Relaxed structures: Y6ScInN8

One point defect at a time was put into Y6ScInN8: Y vacancy (site 4 of 4); Sc interstitial. The perfect cell has 32 atoms. Its lattice was held, and the atoms relaxed.

A neutral Y vacancy (site 4 of 4) in Y6ScInN8 (P2/m), 32-atom cell, spin-polarized, relaxed in r2SCAN (VASP):
{"group": "C2/m", "cell": {"a": 11.856, "b": 6.831, "c": 11.775, "beta": 109.88}, "sites": [["In", "2a", 0, 0, 0], ["In", "2b", 0, 0.5, 0], ["N", "4i", 0.1236, 0.5, 0.3729], ["N", "4i", 0.1299, 0, 0.3616], ["N", "4i", 0.1324, 0, 0.8801], ["N", "4i", 0.1331, 0.5, 0.8843], ["N", "8j", 0.1246, 0.252, 0.1164], ["N", "8j", 0.1342, 0.266, 0.6368], ["Sc", "4e", 0.25, 0.25, 0], ["Y", "2d", 0, 0.5, 0.5], ["Y", "4f", 0.25, 0.25, 0.5], ["Y", "4i", 0.245, 0, 0.2388], ["Y", "4i", 0.2489, 0, 0.7514], ["Y", "8j", 0.0028, 0.2469, 0.7523]]}

A neutral Y vacancy (site 4 of 4) in Y6ScInN8 (P2/m), 32-atom cell, spin-polarized, relaxed in PBEsol (Quantum ESPRESSO):
{"group": "C2/m", "cell": {"a": 11.77, "b": 6.779, "c": 11.678, "beta": 109.95}, "sites": [["In", "2a", 0, 0, 0], ["In", "2b", 0, 0.5, 0], ["N", "4i", 0.1234, 0.5, 0.3731], ["N", "4i", 0.1294, 0, 0.3612], ["N", "4i", 0.1334, 0, 0.8801], ["N", "4i", 0.134, 0.5, 0.8847], ["N", "8j", 0.1246, 0.2527, 0.116], ["N", "8j", 0.1344, 0.2661, 0.6371], ["Sc", "4e", 0.25, 0.25, 0], ["Y", "2d", 0, 0.5, 0.5], ["Y", "4f", 0.25, 0.25, 0.5], ["Y", "4i", 0.2451, 0, 0.2397], ["Y", "4i", 0.2485, 0, 0.7506], ["Y", "8j", 0.0031, 0.2465, 0.7518]]}

A neutral Sc interstitial in Y6ScInN8 (P2/m), 32-atom cell, relaxed in r2SCAN (VASP) (doubtful: the result may have an error that comes from the set-up or the analysis):
33
Lattice="0 -6.8312 0 5.928 -3.4156 0.0138 -1.9502 3.4156 11.0685" pbc="T T T"
Sc 1 -1.656 0.658
N 4.993 -8.487 1.274
N 1.914 -6.767 1.294
N 4.953 -5.072 1.305
N 1.914 -3.376 1.294
Y 3.929 -6.776 2.723
Y 0.971 -5.072 2.727
Y 3.929 -3.368 2.723
Y 0.952 -1.656 3.143
N 2.94 -5.072 4.071
N -0.04 -3.385 4.142
N 2.967 -1.656 4.134
N -0.04 0.073 4.142
Y 4.917 -8.487 5.554
Y 1.962 -6.757 5.579
Y 4.893 -5.072 5.589
Y 1.962 -3.387 5.579
N 3.933 -6.78 6.945
N 3.933 -3.363 6.945
N 0.965 -5.072 6.964
N 0.951 -1.656 6.959
Y 2.952 -5.072 8.213
Y -0.026 -3.366 8.335
Y 2.946 -1.656 8.302
Y -0.026 0.054 8.335
N 2.007 -3.339 9.707
N -1.052 -1.656 9.715
N 2.007 0.027 9.707
N -1.112 1.76 9.73
Sc 3.804 -6.52 10.878
In 1.416 -5.072 10.874
Sc 3.804 -3.623 10.878
In 0.983 -1.656 11.062

A neutral Sc interstitial in Y6ScInN8 (P2/m), 32-atom cell, relaxed in PBEsol (Quantum ESPRESSO) (doubtful: the result may have an error that comes from the set-up or the analysis):
33
Lattice="0 -6.7791 0 5.885 -3.3896 0.0162 -1.9313 3.3896 10.972" pbc="T T T"
Sc 0.969 -1.643 0.664
N 4.976 -8.423 1.255
N 1.919 -6.736 1.27
N 4.904 -5.033 1.292
N 1.919 -3.33 1.27
Y 3.914 -6.723 2.71
Y 0.974 -5.033 2.703
Y 3.914 -3.343 2.71
Y 0.963 -1.643 3.118
N 2.927 -5.033 4.032
N -0.031 -3.366 4.101
N 2.958 -1.643 4.104
N -0.031 0.079 4.101
Y 4.888 -8.423 5.511
Y 1.952 -6.706 5.53
Y 4.866 -5.033 5.543
Y 1.952 -3.36 5.53
N 3.909 -6.729 6.89
N 0.955 -5.033 6.908
N 3.909 -3.337 6.89
N 0.946 -1.643 6.905
Y 2.925 -5.033 8.137
Y 2.924 -1.643 8.225
Y -0.027 -3.34 8.261
Y -0.027 0.053 8.261
N 1.996 -3.315 9.625
N -1.072 -1.643 9.638
N 1.996 0.028 9.625
N -1.099 1.746 9.657
Sc 3.766 -6.476 10.78
In 1.39 -5.033 10.796
Sc 3.766 -3.589 10.78
In 0.98 -1.643 10.966
